Computed properties of Sc4AlGaN6 (Pmmm)

This crystal was built from Sc2InN3 (Immm; itself made from ScN by substitution) by replacing In by Ga, then making a 1 + 1 superlattice of Ga and Al (001) planes ({110} on the underlying cubic axes).

How was it computed?
PBE: plane-wave DFT (VASP), gave the structure
PET-MAD-S 1.6+D3(BJ): machine-learned potential, relaxed for itself
MS2: meta-GGA DFT (VASP), at the PBE geometry

Computing times, on virtual CPUs of a shared server
Method | k-points | One run
PBE (VASP) | 8×5×3 | 4.4 min on 1 CPU
MS2 (VASP) | 8×5×3 | 7.4 min on 2 CPUs
PET-MAD-S 1.6+D3(BJ) | n/a | under 1 s on 1 CPU
One run is the wall time to compute the 12-atom cell from scratch, at fixed geometry with those k-points, plus any analysis of its bands, orbitals and charges, which differs between methods.

What does the calculation predict?
Property | Method and value
Band gap (eV) | PBE gives 0.68, MS2 gives 1.03
Formation energy (eV/atom) | PBE gives −1.399, PET-MAD-S 1.6+D3(BJ) gives −1.779
Volume per atom (Å³) | PBE gives 10.82, PET-MAD-S 1.6+D3(BJ) gives 10.43
Bulk modulus (GPa) | PET-MAD-S 1.6+D3(BJ) gives 212
Harmonic-mean hole mass (m_e) | PBE gives 0.41

In PBE the gap is direct in this ordered cell; the valence edge is mainly N p; the conduction edge is mainly Sc d.

What is known of its stability?
At 0 K, PET-MAD-S 1.6+D3(BJ) finds it unstable, with imaginary vibration in a supercell of 48 atoms (down to 30i cm⁻¹).

Where are the atoms?
data_Sc4AlGaN6
_symmetry_space_group_name_H-M 'Pmmm'
_symmetry_Int_Tables_number 47
_cell_length_a 3.114
_cell_length_b 4.491
_cell_length_c 9.283
_cell_angle_alpha 90
_cell_angle_beta 90
_cell_angle_gamma 90
loop_
_atom_site_label
_atom_site_fract_x
_atom_site_fract_y
_atom_site_fract_z
N1 0 0.5 0.1551
N2 0.5 0 0.3375
N3 0.5 0 0
N4 0 0.5 0.5
Sc1 0 0 0.1646
Sc2 0.5 0.5 0.3328
Al1 0.5 0.5 0
Ga1 0 0 0.5